Relaxed structures: PtNi3Ge2

In PtNi3Ge2, every Pt atom was replaced by Co or Pd. Each began in the structure of PtNi3Ge2, and the atoms and the lattice relaxed within its symmetry.

PtNi3Ge2 (P4mm), relaxed in LDA (GPAW):
{"group": "P4mm", "cell": {"a": 3.521, "c": 6.019}, "sites": [["Ge", "1a", 0, 0, 0.6134], ["Ge", "1b", 0.5, 0.5, 0.1036], ["Ni", "1a", 0, 0, 0.0016], ["Ni", "2c", 0, 0.5, 0.3508], ["Pt", "1b", 0.5, 0.5, 0.7112]]}

PtNi3Ge2 (P4mm), relaxed in mBEEF (VASP):
{"group": "P4mm", "cell": {"a": 3.533, "c": 6.058}, "sites": [["Ge", "1a", 0, 0, 0.6136], ["Ge", "1b", 0.5, 0.5, 0.1025], ["Ni", "1a", 0, 0, 0.0014], ["Ni", "2c", 0, 0.5, 0.3512], ["Pt", "1b", 0.5, 0.5, 0.7115]]}

CoNi3Ge2 (P4mm), relaxed in PBEsol (VASP):
{"group": "P4mm", "cell": {"a": 3.436, "c": 6.01}, "sites": [["Co", "1b", 0.5, 0.5, 0.7071], ["Ge", "1a", 0, 0, 0.6236], ["Ge", "1b", 0.5, 0.5, 0.0865], ["Ni", "1a", 0, 0, 0.0043], ["Ni", "2c", 0, 0.5, 0.355]]}

PdNi3Ge2 (P4mm), relaxed in PBEsol (VASP):
{"group": "P4mm", "cell": {"a": 3.533, "c": 6.106}, "sites": [["Ge", "1a", 0, 0, 0.6117], ["Ge", "1b", 0.5, 0.5, 0.1026], ["Ni", "1a", 0, 0, 0.0016], ["Ni", "2c", 0, 0.5, 0.3513], ["Pd", "1b", 0.5, 0.5, 0.7129]]}

PdNi3Ge2 (P4mm), relaxed in LDA (GPAW):
{"group": "P4mm", "cell": {"a": 3.499, "c": 6.04}, "sites": [["Ge", "1a", 0, 0, 0.6119], ["Ge", "1b", 0.5, 0.5, 0.1025], ["Ni", "1a", 0, 0, 0.0016], ["Ni", "2c", 0, 0.5, 0.3511], ["Pd", "1b", 0.5, 0.5, 0.7132]]}

PdNi3Ge2 (P4mm), relaxed in mBEEF (VASP):
{"group": "P4mm", "cell": {"a": 3.518, "c": 6.107}, "sites": [["Ge", "1a", 0, 0, 0.61], ["Ge", "1b", 0.5, 0.5, 0.1028], ["Ni", "1a", 0, 0, 0.0026], ["Ni", "2c", 0, 0.5, 0.3505], ["Pd", "1b", 0.5, 0.5, 0.7151]]}

CoNi3Ge2 (P4mm), held on the lattice of PtNi3Ge2, spin-polarized, relaxed in r2SCAN (VASP):
{"group": "P4mm", "cell": {"a": 3.573, "c": 6.082}, "sites": [["Co", "1b", 0.5, 0.5, 0.7068], ["Ge", "1a", 0, 0, 0.6167], ["Ge", "1b", 0.5, 0.5, 0.0933], ["Ni", "1a", 0, 0, 0.0053], ["Ni", "2c", 0, 0.5, 0.3546]]}

CoNi3Ge2 (P4mm), held on the lattice of PtNi3Ge2, spin-polarized, relaxed in PBEsol (VASP):
{"group": "P4mm", "cell": {"a": 3.554, "c": 6.08}, "sites": [["Co", "1b", 0.5, 0.5, 0.7055], ["Ge", "1a", 0, 0, 0.6209], ["Ge", "1b", 0.5, 0.5, 0.0889], ["Ni", "1a", 0, 0, 0.006], ["Ni", "2c", 0, 0.5, 0.355]]}
